Relaxed structures: InGaSb2

In InGaSb2, one In atom in 6 (site 1 of 3) was replaced by Zn, Cd or Hg. All runs used one cell of 24 atoms, in which the atoms and the lattice relaxed.

InGaSb2 (P1), relaxed in PBEsol:
24
Lattice="-2.577 4.4592 7.3285 2.5726 4.4512 -7.3253 -11.5862 2.2334 0.0014" pbc="T T T"
In 2.551 4.451 -7.284
Sb -6.414 6.685 -6.302
Ga -1.74 4.454 -6.059
Sb 0.757 4.453 -5.109
Sb -3.503 4.456 -4.069
Sb -7.749 4.458 -2.872
In -2.99 6.682 -2.457
Sb -0.322 2.228 -1.617
Sb -0.324 6.684 -1.616
In -7.285 2.229 -1.22
In -7.288 6.684 -1.218
Sb -4.655 2.231 -0.188
Sb -4.657 6.686 -0.187
In -0.024 4.455 0.043
Sb -8.988 6.689 1.025
Ga -4.315 4.458 1.268
Sb -1.818 4.457 2.218
Ga -8.592 4.46 2.44
Ga -8.594 8.915 2.442
Sb -6.077 4.46 3.258
Ga -1.272 2.228 3.618
Ga -1.275 6.684 3.619
Sb -10.324 4.462 4.455
In -5.565 6.686 4.87

Zn substituting for In (site 1 of 3) in InGaSb2 (P1), 1 in 6, relaxed in PBEsol:
24
Lattice="-2.567 4.4084 7.2977 2.5707 4.3702 -7.2731 -11.5301 2.1898 0.0163" pbc="T T T"
Zn 2.536 4.365 -7.188
Sb -6.532 6.567 -6.307
Ga -1.668 4.367 -5.988
Sb 0.854 4.38 -5.174
Ga -5.977 4.407 -4.857
Sb -3.461 4.389 -4.041
Ga 1.263 6.535 -3.652
Sb -7.716 4.376 -2.857
In -2.918 2.175 -2.413
In -2.898 6.574 -2.392
Sb -0.281 2.058 -1.527
Sb -0.269 6.726 -1.511
In -7.279 2.183 -1.153
In -7.256 6.576 -1.181
Sb -4.637 2.192 -0.191
Sb -4.627 6.592 -0.18
In -0.046 4.384 -0.003
Sb -8.965 6.593 1.037
Ga -4.28 4.385 1.285
Sb -1.789 4.398 2.206
Ga -8.567 4.347 2.418
Sb -6.063 4.394 3.239
Ga -1.303 6.616 3.632
Sb -10.292 4.415 4.426

Cd substituting for In (site 1 of 3) in InGaSb2 (P1), 1 in 6, relaxed in PBEsol:
24
Lattice="-2.5734 4.4344 7.3189 2.5861 4.4173 -7.3041 -11.5833 2.1965 0.0115" pbc="T T T"
Cd -9.026 6.607 -7.198
Sb -6.429 6.631 -6.297
Ga -1.726 4.407 -6.013
Sb 0.77 4.42 -5.121
Ga -6.016 4.426 -4.881
Sb -3.511 4.409 -4.053
Ga 1.292 6.604 -3.686
Sb -7.751 4.409 -2.866
In -2.941 2.206 -2.429
In -2.949 6.616 -2.435
Sb -0.296 2.163 -1.594
Sb -0.304 6.696 -1.593
In -7.278 2.195 -1.191
In -7.279 6.625 -1.205
Sb -4.639 2.206 -0.185
Sb -4.644 6.637 -0.182
In -0.022 4.428 0.01
Sb -8.99 6.633 1.031
Ga -4.299 4.42 1.281
Sb -1.797 4.428 2.211
Ga -8.575 4.399 2.435
Sb -6.066 4.432 3.266
Ga -1.284 6.66 3.625
Sb -10.328 4.427 4.441

Hg substituting for In (site 1 of 3) in InGaSb2 (P1), 1 in 6, relaxed in PBEsol:
24
Lattice="-2.5697 4.4403 7.3102 2.5881 4.4286 -7.2967 -11.6056 2.1933 0.0016" pbc="T T T"
Hg -9.053 6.613 -7.177
Sb -6.447 6.642 -6.303
Ga -1.733 4.414 -6.019
Sb 0.76 4.43 -5.1
Sb -3.518 4.416 -4.057
Sb -7.763 4.413 -2.87
In -2.951 2.205 -2.435
In -2.954 6.628 -2.442
Sb -0.302 2.166 -1.589
Sb -0.307 6.709 -1.589
In -7.286 2.194 -1.203
In -7.287 6.634 -1.214
Sb -4.648 2.208 -0.189
Sb -4.651 6.646 -0.19
In -0.015 4.437 0.017
Sb -9.002 6.64 1.02
Ga -4.305 4.428 1.271
Sb -1.802 4.437 2.206
Ga -8.587 4.405 2.422
Ga -8.598 8.87 2.425
Sb -6.075 4.435 3.254
Ga -1.279 2.205 3.614
Ga -1.268 6.658 3.623
Sb -10.34 4.427 4.428
